Relaxed structures: TiNiAl2

One point defect at a time was put into TiNiAl2: Ni-on-Al antisite (12-fold site); Al-on-Ti antisite; O interstitial. The perfect cell has 36 atoms. Its lattice was held, and the atoms relaxed.

TiNiAl2 (P3m1), relaxed in r2SCAN+rVV10:
{"group": "P3m1", "cell": {"a": 2.792, "c": 8.476}, "sites": [["Al", "1b", "1/3", "2/3", 0.3513], ["Al", "1c", "2/3", "1/3", 0.6228], ["Ni", "1c", "2/3", "1/3", 0.1346], ["Ti", "1b", "1/3", "2/3", 0.8914]]}

A neutral Ni-on-Al antisite (12-fold site) in TiNiAl2 (P3m1), 36-atom cell, relaxed in r2SCAN:
{"group": "R3m", "cell": {"a": 8.397, "c": 25.464}, "sites": [["Al", "3a", 0, 0, 0.2348], ["Al", "3a", 0, 0, 0.9048], ["Al", "9b", 0.1086, 0.2172, 0.6594], ["Al", "9b", 0.1087, 0.5544, 0.6601], ["Al", "9b", 0.1101, 0.2202, 0.3283], ["Al", "18c", 0.0125, 0.3438, 0.2365], ["Ni", "3a", 0, 0, 0.065], ["Ni", "3a", 0, 0, 0.4014], ["Ni", "3a", 0, 0, 0.5791], ["Ni", "3a", 0, 0, 0.7347], ["Ni", "18c", 0.0013, 0.3376, 0.3995], ["Ti", "9b", 0.1094, 0.5547, 0.8111], ["Ti", "9b", 0.1096, 0.2192, 0.4806], ["Ti", "9b", 0.1108, 0.2216, 0.8153]]}

A neutral Ni-on-Al antisite (12-fold site) in TiNiAl2 (P3m1), 36-atom cell, relaxed in PBEsol:
{"group": "R3m", "cell": {"a": 8.372, "c": 25.434}, "sites": [["Al", "3a", 0, 0, 0.4322], ["Al", "3a", 0, 0, 0.7625], ["Al", "9b", 0.2174, 0.1087, 0.0071], ["Al", "9b", 0.2202, 0.1101, 0.3381], ["Al", "9b", 0.2211, 0.4422, 0.3398], ["Al", "18c", 0.002, 0.3226, 0.0973], ["Ni", "3a", 0, 0, 0.0876], ["Ni", "3a", 0, 0, 0.2649], ["Ni", "3a", 0, 0, 0.6013], ["Ni", "3a", 0, 0, 0.9317], ["Ni", "18c", 0.0043, 0.3344, 0.6001], ["Ti", "9b", 0.219, 0.1095, 0.1863], ["Ti", "9b", 0.2217, 0.4433, 0.1887], ["Ti", "9b", 0.222, 0.111, 0.8518]]}

A neutral Ni-on-Al antisite (12-fold site) in TiNiAl2 (P3m1), 36-atom cell, relaxed in r2SCAN+rVV10:
{"group": "R3m", "cell": {"a": 8.376, "c": 25.428}, "sites": [["Al", "3a", 0, 0, 0.2382], ["Al", "3a", 0, 0, 0.568], ["Al", "9b", 0.1086, 0.2173, 0.9927], ["Al", "9b", 0.1087, 0.5544, 0.9935], ["Al", "9b", 0.1101, 0.2202, 0.6615], ["Al", "18c", 0.0124, 0.3437, 0.5698], ["Ni", "3a", 0, 0, 0.068], ["Ni", "3a", 0, 0, 0.3984], ["Ni", "3a", 0, 0, 0.7347], ["Ni", "3a", 0, 0, 0.9122], ["Ni", "18c", 0.0016, 0.3377, 0.7329], ["Ti", "9b", 0.1093, 0.5546, 0.1443], ["Ti", "9b", 0.1095, 0.219, 0.814], ["Ti", "9b", 0.1107, 0.2215, 0.1487]]}

A neutral Al-on-Ti antisite in TiNiAl2 (P3m1), 36-atom cell, relaxed in r2SCAN:
{"group": "R3m", "cell": {"a": 8.397, "c": 25.464}, "sites": [["Al", "3a", 0, 0, 0.1054], ["Al", "3a", 0, 0, 0.4392], ["Al", "3a", 0, 0, 0.5851], ["Al", "3a", 0, 0, 0.7697], ["Al", "9b", 0.2218, 0.1109, 0.6803], ["Al", "9b", 0.2219, 0.4438, 0.015], ["Al", "9b", 0.2221, 0.4441, 0.6815], ["Al", "18c", 0.0003, 0.3335, 0.1058], ["Ni", "9b", 0.2178, 0.1089, 0.8436], ["Ni", "9b", 0.2207, 0.4413, 0.1774], ["Ni", "9b", 0.2207, 0.1103, 0.1784], ["Ti", "3a", 0, 0, 0.259], ["Ti", "3a", 0, 0, 0.9244], ["Ti", "18c", 0.0011, 0.3359, 0.5923]]}

A neutral Al-on-Ti antisite in TiNiAl2 (P3m1), 36-atom cell, relaxed in PBEsol:
{"group": "R3m", "cell": {"a": 8.372, "c": 25.434}, "sites": [["Al", "3a", 0, 0, 0.0825], ["Al", "3a", 0, 0, 0.2266], ["Al", "3a", 0, 0, 0.5608], ["Al", "3a", 0, 0, 0.8964], ["Al", "9b", 0.1108, 0.5554, 0.9854], ["Al", "9b", 0.1109, 0.2219, 0.9869], ["Al", "9b", 0.1111, 0.5555, 0.3191], ["Al", "18c", 0.0001, 0.3334, 0.5608], ["Ni", "9b", 0.105, 0.5525, 0.8224], ["Ni", "9b", 0.1094, 0.2189, 0.8225], ["Ni", "9b", 0.1107, 0.2213, 0.4878], ["Ti", "3a", 0, 0, 0.408], ["Ti", "3a", 0, 0, 0.7426], ["Ti", "18c", 0.0027, 0.3342, 0.4078]]}

A neutral Al-on-Ti antisite in TiNiAl2 (P3m1), 36-atom cell, relaxed in r2SCAN+rVV10:
{"group": "R3m", "cell": {"a": 8.376, "c": 25.428}, "sites": [["Al", "3a", 0, 0, 0.1054], ["Al", "3a", 0, 0, 0.4392], ["Al", "3a", 0, 0, 0.5852], ["Al", "3a", 0, 0, 0.7697], ["Al", "9b", 0.2219, 0.1109, 0.6802], ["Al", "9b", 0.2219, 0.4438, 0.015], ["Al", "9b", 0.2221, 0.4441, 0.6814], ["Al", "18c", 0.0003, 0.3336, 0.1058], ["Ni", "9b", 0.2179, 0.1089, 0.8437], ["Ni", "9b", 0.2207, 0.4414, 0.1775], ["Ni", "9b", 0.2207, 0.1104, 0.1785], ["Ti", "3a", 0, 0, 0.259], ["Ti", "3a", 0, 0, 0.9243], ["Ti", "18c", 0.0011, 0.3359, 0.5923]]}

A neutral O interstitial in TiNiAl2 (P3m1), 36-atom cell, relaxed in r2SCAN:
37
Lattice="8.3974 0 0 4.1987 7.2724 0 -4.1987 -2.4241 8.4881" pbc="T T T"
Ti 5.567 1.677 0.769
Ti 8.506 1.679 0.765
Ti 11.234 6.406 0.769
Ti 2.837 1.659 0.91
Ti 4.218 4.052 0.91
Ti 7.035 4.122 0.909
Ti 9.853 4.051 0.91
Ti 5.688 6.456 0.909
Ti 8.384 6.457 0.91
O 7.038 0.831 1.738
Al 1.455 0.816 3.186
Al 4.218 0.816 3.186
Al 2.837 3.254 3.182
Al 5.639 3.276 3.186
Al 8.432 3.276 3.186
Al 4.257 5.669 3.186
Al 7.036 5.678 3.233
Al 9.814 5.669 3.186
Al 7.034 0.829 3.479
Al -1.362 -0.827 5.516
Al 1.437 -0.786 5.508
Al 4.238 -0.786 5.509
Al 2.836 1.639 5.452
Al 0.073 1.658 5.516
Al 5.601 1.658 5.516
Al 1.438 4.061 5.452
Al 4.236 4.062 5.452
Al 7.036 4.061 5.508
Ni -2.744 -1.642 7.312
Ni 0.022 -1.64 7.313
Ni 2.836 -1.595 7.271
Ni -1.362 0.83 7.331
Ni 1.469 0.867 7.312
Ni 4.204 0.869 7.312
Ni 0.086 3.263 7.312
Ni 2.837 3.254 7.29
Ni 5.588 3.263 7.313

A neutral O interstitial in TiNiAl2 (P3m1), 36-atom cell, relaxed in PBEsol:
37
Lattice="8.372 0 0 4.186 7.2504 0 -4.186 -2.4168 8.4781" pbc="T T T"
Ti 5.554 1.671 0.77
Ti 8.475 1.671 0.77
Ti 11.2 6.391 0.77
Ti 2.828 1.648 0.895
Ti 4.211 4.042 0.894
Ti 9.818 4.042 0.895
Ti 7.014 4.104 0.901
Ti 5.666 6.439 0.901
Ti 8.363 6.439 0.901
O 7.015 0.828 1.746
Al 1.447 0.815 3.165
Al 4.21 0.815 3.165
Al 2.828 3.244 3.156
Al 5.623 3.263 3.165
Al 8.406 3.263 3.165
Al 4.242 5.655 3.165
Al 7.014 5.661 3.213
Al 9.787 5.655 3.165
Al 7.014 0.827 3.497
Al 2.828 1.634 5.444
Al 1.434 4.049 5.444
Al 4.222 4.049 5.445
Al -1.358 -0.826 5.526
Al 1.432 -0.783 5.507
Al 4.225 -0.783 5.508
Al 0.074 1.654 5.527
Al 5.582 1.654 5.526
Al 7.014 4.049 5.507
Ni -2.741 -1.641 7.313
Ni 0.026 -1.641 7.314
Ni 2.828 -1.59 7.277
Ni -1.358 0.827 7.338
Ni 1.472 0.863 7.314
Ni 4.185 0.864 7.313
Ni 2.828 3.244 7.29
Ni 0.088 3.26 7.314
Ni 5.569 3.26 7.314

A neutral O interstitial in TiNiAl2 (P3m1), 36-atom cell, relaxed in r2SCAN+rVV10:
37
Lattice="8.376 0 0 4.188 7.2538 0 -4.188 -2.4179 8.4759" pbc="T T T"
Ti 5.552 1.673 0.766
Ti 8.484 1.674 0.765
Ti 11.205 6.39 0.766
Ti 2.83 1.654 0.908
Ti 4.208 4.042 0.908
Ti 9.827 4.041 0.908
Ti 7.018 4.11 0.906
Ti 5.673 6.44 0.906
Ti 8.363 6.44 0.907
O 7.019 0.828 1.736
Al 1.451 0.815 3.18
Al 4.209 0.815 3.18
Al 2.83 3.246 3.177
Al 5.624 3.267 3.18
Al 8.411 3.267 3.18
Al 4.245 5.655 3.18
Al 7.018 5.664 3.227
Al 9.79 5.655 3.18
Al 7.018 0.828 3.475
Al 2.83 1.634 5.444
Al 1.434 4.051 5.444
Al 4.225 4.051 5.444
Al -1.358 -0.825 5.509
Al 1.433 -0.784 5.5
Al 4.227 -0.784 5.501
Al 0.073 1.654 5.509
Al 5.587 1.654 5.509
Al 7.018 4.05 5.5
Ni -2.737 -1.637 7.303
Ni 0.021 -1.637 7.303
Ni 2.83 -1.59 7.263
Ni -1.359 0.828 7.323
Ni 1.466 0.865 7.303
Ni 4.194 0.866 7.303
Ni 2.83 3.246 7.281
Ni 0.086 3.254 7.303
Ni 5.573 3.254 7.303
